Relaxed structures: Fe4GeSi3

Biaxial strain was applied to Fe4GeSi3 in the (0001) plane. Positive strain is tensile. Indices refer to the conventional cell of the ordered crystal (R3). On the cubic axes of the simpler crystal in which Si and Ge aren't told apart, (0001) is of the type {111}. The atoms and the rest of the lattice relaxed, so that the only stress is the imposed one.

Fe4GeSi3 (R3), +1% biaxial strain in the (0001) plane, spin-polarized, relaxed in PBE (VASP):
{"group": "R3", "cell": {"a": 6.431, "c": 7.822}, "sites": [["Fe", "3a", 0, 0, 0.142], ["Fe", "9b", 0.0133, 0.7556, 0.6192], ["Ge", "3a", 0, 0, 0.8441], ["Si", "9b", 0.1077, 0.3984, 0.0521]]}

Fe4GeSi3 (R3), +2% biaxial strain in the (0001) plane, spin-polarized, relaxed in PBE (VASP):
{"group": "R3", "cell": {"a": 6.495, "c": 7.774}, "sites": [["Fe", "3a", 0, 0, 0.142], ["Fe", "9b", 0.0123, 0.7542, 0.6195], ["Ge", "3a", 0, 0, 0.8434], ["Si", "9b", 0.1073, 0.3981, 0.052]]}

Fe4GeSi3 (R3), +3% biaxial strain in the (0001) plane, spin-polarized, relaxed in PBE (VASP):
{"group": "R3", "cell": {"a": 6.559, "c": 7.728}, "sites": [["Fe", "3a", 0, 0, 0.1421], ["Fe", "9b", 0.0112, 0.7528, 0.6199], ["Ge", "3a", 0, 0, 0.8428], ["Si", "9b", 0.1071, 0.3977, 0.0518]]}

Fe4GeSi3 (R3), +3% biaxial strain in the (0001) plane, other dimensions held, spin-polarized, relaxed in PBE (VASP):
{"group": "R3", "cell": {"a": 6.559, "c": 7.872}, "sites": [["Fe", "3a", 0, 0, 0.1404], ["Fe", "9b", 0.0093, 0.7527, 0.62], ["Ge", "3a", 0, 0, 0.8431], ["Si", "9b", 0.1083, 0.3982, 0.0522]]}
